Trigonal Ti4Mo3WC4N4 from first principles

This crystal was built from TiWCN (P3m1; itself made from NbN by substitution) by replacing 75% of the W by Mo in an ordered pattern.

How was it computed?
Structure relaxed by PBE in the program VASP. Relaxed separately: the machine-learned potential MACE-MPA-0.

Computing times, on virtual CPUs of a shared server
Method | k-points | One run
PBE (VASP) | 5×6×6 | 2.9 min on 8 CPUs
MACE-MPA-0 | n/a | under 1 s on 1 CPU
One run is the wall time to compute the 16-atom cell from scratch, at fixed geometry with those k-points, plus any analysis of its bands, orbitals and charges, which differs between methods.

The formation energy's elemental references include diamond-cubic C. Bulk Ti4Mo3WC4N4 was computed with parallel spins. At its relaxed geometry under PBE, the lower of two antiparallel starts ends within 15 meV per magnetic atom, so the true order is left open.

Where are the atoms?
The crystal is trigonal (P3m1). Its primitive cell in extended XYZ format, in Å:
16
Lattice="0 0 -5.591 2.9117 -5.0433 0 -5.8235 0 0" pbc="T T T"
C -2.912 -3.362 -2.839
C 0 -3.358 -2.839
C -4.371 -0.842 -2.839
C -1.453 -0.842 -2.839
N -2.912 -3.362 -5.56
N 0 -3.353 -5.556
N -4.375 -0.845 -5.556
N -1.448 -0.845 -5.556
Ti -1.456 -4.203 -1.398
Ti 1.456 -4.203 -1.398
Ti -2.912 -1.681 -1.398
Ti 0 -1.681 -1.399
Mo -1.459 -4.201 -4.184
Mo 1.459 -4.201 -4.184
Mo -2.912 -1.685 -4.184
W 0 -1.681 -4.179

What does the calculation predict?
Property | PBE | MACE-MPA-0
Formation energy (eV/atom) | −0.680 | −0.624
Spin moment per atom (μB) | 0.20 | n/a
Volume per atom (Å³) | 10.26 | 10.16
Bulk modulus (GPa) | n/a | 301

It has no band gap in PBE, and the states at the Fermi level are mainly Ti d.

What is known of its stability?
At 0 K, MACE-MPA-0 finds no imaginary vibration at the zone centre.